Crystal record: CdIn2GeO6 (P-6m2)

CdIn2GeO6 was derived from CdIn2SiO6 (P-6m2; itself made from InGaO3 by substitution) by replacing Si by Ge.

PBE+D3(BJ): plane-wave DFT (VASP), gave the structure

Computing times, on virtual CPUs of a shared server
Method | k-points | One run
PBE+D3(BJ) (VASP) | 11×11×3 | 3 min on 1 CPU
One run is the wall time to compute the 10-atom cell from scratch, at fixed geometry with those k-points, plus any analysis of its bands, orbitals and charges, which differs between methods.

A machine-learned potential finds that this structure, once disturbed, distorts and gains at least 80 meV per atom. The density of states is a broadened average over interpolated bands, and can be 20% or more from the value at the Fermi level itself.

Hexagonal, P-6m2 (No. 187), with a = 3.515 Å, c = 12.511 Å
O 2h (1/3, 2/3, 0.1991), 2i (2/3, 1/3, 0.3565), 1a (0, 0, 0), 1b (0, 0, 1/2)
Ge 1f (2/3, 1/3, 1/2)
Cd 1c (1/3, 2/3, 0)
In 2g (0, 0, 0.2559)

Formation energy (eV/atom): PBE+D3(BJ) gives −1.354
Volume per atom (Å³): PBE+D3(BJ) gives 13.39
Density of states at E_F (states/eV per atom): PBE+D3(BJ) gives 0.09

It has no band gap in PBE+D3(BJ), and the states at the Fermi level are mainly O p and Cd d.